Relaxed structures: MoPt9Cu2

One point defect at a time was put into MoPt9Cu2: Pt vacancy (site 1 of 4); Pt vacancy (site 3 of 4). The perfect cell has 48 atoms. Its lattice was held, and the atoms relaxed.

MoPt9Cu2 (P4/mmm), relaxed in r2SCAN:
{"group": "P4/mmm", "cell": {"a": 3.887, "c": 11.656}, "sites": [["Cu", "2g", 0, 0, 0.3374], ["Mo", "1a", 0, 0, 0], ["Pt", "1c", 0.5, 0.5, 0], ["Pt", "2e", 0, 0.5, 0.5], ["Pt", "2h", 0.5, 0.5, 0.3346], ["Pt", "4i", 0, 0.5, 0.1671]]}

MoPt9Cu2 (P4/mmm), relaxed in PBEsol:
{"group": "P4/mmm", "cell": {"a": 3.866, "c": 11.589}, "sites": [["Cu", "2g", 0, 0, 0.3374], ["Mo", "1a", 0, 0, 0], ["Pt", "1c", 0.5, 0.5, 0], ["Pt", "2e", 0, 0.5, 0.5], ["Pt", "2h", 0.5, 0.5, 0.3346], ["Pt", "4i", 0, 0.5, 0.1672]]}

MoPt9Cu2 (P4/mmm), relaxed in r2SCAN+D3(BJ):
{"group": "P4/mmm", "cell": {"a": 3.869, "c": 11.597}, "sites": [["Cu", "2g", 0, 0, 0.3374], ["Mo", "1a", 0, 0, 0], ["Pt", "1c", 0.5, 0.5, 0], ["Pt", "2e", 0, 0.5, 0.5], ["Pt", "2h", 0.5, 0.5, 0.3347], ["Pt", "4i", 0, 0.5, 0.1674]]}

A neutral Pt vacancy (site 1 of 4) in MoPt9Cu2 (P4/mmm), 48-atom cell, relaxed in r2SCAN:
{"group": "I4/mmm", "cell": {"a": 7.774, "c": 23.312}, "sites": [["Cu", "16m", 0.249, 0.249, 0.3319], ["Mo", "8h", 0.2472, 0.2472, 0.5], ["Pt", "2a", 0, 0, 0], ["Pt", "4c", 0, 0.5, 0], ["Pt", "4e", 0, 0, 0.1671], ["Pt", "4e", 0, 0, 0.3341], ["Pt", "8g", 0, 0.5, 0.167], ["Pt", "16n", 0, 0.2435, 0.4201], ["Pt", "16n", 0, 0.2498, 0.2501], ["Pt", "16n", 0, 0.2517, 0.0837]]}

A neutral Pt vacancy (site 1 of 4) in MoPt9Cu2 (P4/mmm), 48-atom cell, relaxed in PBEsol:
{"group": "I4/mmm", "cell": {"a": 7.732, "c": 23.179}, "sites": [["Cu", "16m", 0.2491, 0.2491, 0.1681], ["Mo", "8h", 0.2471, 0.2471, 0], ["Pt", "2b", 0, 0, 0.5], ["Pt", "4c", 0, 0.5, 0], ["Pt", "4e", 0, 0, 0.166], ["Pt", "4e", 0, 0, 0.3329], ["Pt", "8g", 0, 0.5, 0.167], ["Pt", "16n", 0, 0.2439, 0.0803], ["Pt", "16n", 0, 0.2498, 0.2499], ["Pt", "16n", 0, 0.2515, 0.4163]]}

A neutral Pt vacancy (site 1 of 4) in MoPt9Cu2 (P4/mmm), 48-atom cell, relaxed in r2SCAN+D3(BJ):
{"group": "I4/mmm", "cell": {"a": 7.737, "c": 23.195}, "sites": [["Cu", "16m", 0.249, 0.249, 0.1681], ["Mo", "8h", 0.247, 0.247, 0], ["Pt", "2b", 0, 0, 0.5], ["Pt", "4c", 0, 0.5, 0], ["Pt", "4e", 0, 0, 0.166], ["Pt", "4e", 0, 0, 0.3328], ["Pt", "8g", 0, 0.5, 0.1671], ["Pt", "16n", 0, 0.2436, 0.0801], ["Pt", "16n", 0, 0.2498, 0.2499], ["Pt", "16n", 0, 0.2516, 0.4161]]}

A neutral Pt vacancy (site 3 of 4) in MoPt9Cu2 (P4/mmm), 48-atom cell, relaxed in r2SCAN:
{"group": "I4mm", "cell": {"a": 7.774, "c": 23.312}, "sites": [["Cu", "8c", 0.245, 0.245, 0.4187], ["Cu", "8c", 0.2499, 0.2499, 0.0806], ["Mo", "8c", 0.2494, 0.2494, 0.2511], ["Pt", "2a", 0, 0, 0.0821], ["Pt", "2a", 0, 0, 0.2521], ["Pt", "2a", 0, 0, 0.5822], ["Pt", "2a", 0, 0, 0.7489], ["Pt", "2a", 0, 0, 0.9173], ["Pt", "4b", 0, 0.5, 0.0825], ["Pt", "4b", 0, 0.5, 0.2494], ["Pt", "4b", 0, 0.5, 0.4176], ["Pt", "8d", 0, 0.2448, 0.4986], ["Pt", "8d", 0, 0.2478, 0.335], ["Pt", "8d", 0, 0.2488, 0.1668], ["Pt", "8d", 0, 0.2506, 0.8338], ["Pt", "8d", 0, 0.2511, 0.9994], ["Pt", "8d", 0, 0.2511, 0.6663]]}

A neutral Pt vacancy (site 3 of 4) in MoPt9Cu2 (P4/mmm), 48-atom cell, relaxed in PBEsol:
{"group": "I4mm", "cell": {"a": 7.732, "c": 23.179}, "sites": [["Cu", "8c", 0.2454, 0.2454, 0.4187], ["Cu", "8c", 0.25, 0.25, 0.0807], ["Mo", "8c", 0.2494, 0.2494, 0.251], ["Pt", "2a", 0, 0, 0.0821], ["Pt", "2a", 0, 0, 0.2521], ["Pt", "2a", 0, 0, 0.5822], ["Pt", "2a", 0, 0, 0.749], ["Pt", "2a", 0, 0, 0.9173], ["Pt", "4b", 0, 0.5, 0.0824], ["Pt", "4b", 0, 0.5, 0.2495], ["Pt", "4b", 0, 0.5, 0.4176], ["Pt", "8d", 0, 0.2452, 0.4986], ["Pt", "8d", 0, 0.2479, 0.335], ["Pt", "8d", 0, 0.2489, 0.1667], ["Pt", "8d", 0, 0.2505, 0.8339], ["Pt", "8d", 0, 0.2509, 0.9994], ["Pt", "8d", 0, 0.2511, 0.6662]]}

A neutral Pt vacancy (site 3 of 4) in MoPt9Cu2 (P4/mmm), 48-atom cell, relaxed in r2SCAN+D3(BJ):
{"group": "I4mm", "cell": {"a": 7.737, "c": 23.195}, "sites": [["Cu", "8c", 0.2451, 0.2451, 0.4186], ["Cu", "8c", 0.2499, 0.2499, 0.5806], ["Mo", "8c", 0.2493, 0.2493, 0.2511], ["Pt", "2a", 0, 0, 0.082], ["Pt", "2a", 0, 0, 0.2521], ["Pt", "2a", 0, 0, 0.5821], ["Pt", "2a", 0, 0, 0.749], ["Pt", "2a", 0, 0, 0.9174], ["Pt", "4b", 0, 0.5, 0.0823], ["Pt", "4b", 0, 0.5, 0.2496], ["Pt", "4b", 0, 0.5, 0.4177], ["Pt", "8d", 0, 0.2446, 0.4983], ["Pt", "8d", 0, 0.2474, 0.3354], ["Pt", "8d", 0, 0.2489, 0.1666], ["Pt", "8d", 0, 0.2506, 0.834], ["Pt", "8d", 0, 0.2511, 0.9994], ["Pt", "8d", 0, 0.2511, 0.6661]]}
